Relaxed structures: WNb4

In WNb4, every W atom was replaced by Ni or Ta. Each began in the structure of WNb4, and the atoms and the lattice relaxed within its symmetry.

NiNb4 (C2/m), relaxed in PBEsol (VASP):
{"group": "C2/m", "cell": {"a": 13.162, "b": 4.569, "c": 2.696, "beta": 97.59}, "sites": [["Nb", "4i", 0.0958, 0.5, 0.4073], ["Nb", "4i", 0.1992, 0, 0.8114], ["Ni", "2a", 0, 0, 0]]}

TaNb4 (C2/m), relaxed in PBEsol (VASP):
{"group": "C2/m", "cell": {"a": 13.476, "b": 4.616, "c": 2.845, "beta": 98.12}, "sites": [["Nb", "4i", 0.0998, 0.5, 0.4112], ["Nb", "4i", 0.1998, 0, 0.7956], ["Ta", "2a", 0, 0, 0]]}

NiNb4 (C2/m), held on the lattice of WNb4, relaxed in r2SCAN (VASP):
{"group": "C2/m", "cell": {"a": 13.477, "b": 4.622, "c": 2.833, "beta": 98.01}, "sites": [["Nb", "4i", 0.0955, 0.5, 0.4058], ["Nb", "4i", 0.2009, 0, 0.8123], ["Ni", "2a", 0, 0, 0]]}

NiNb4 (C2/m), held on the lattice of WNb4, relaxed in PBEsol (VASP):
{"group": "C2/m", "cell": {"a": 13.349, "b": 4.575, "c": 2.816, "beta": 98.05}, "sites": [["Nb", "4i", 0.0957, 0.5, 0.4069], ["Nb", "4i", 0.2006, 0, 0.8123], ["Ni", "2a", 0, 0, 0]]}
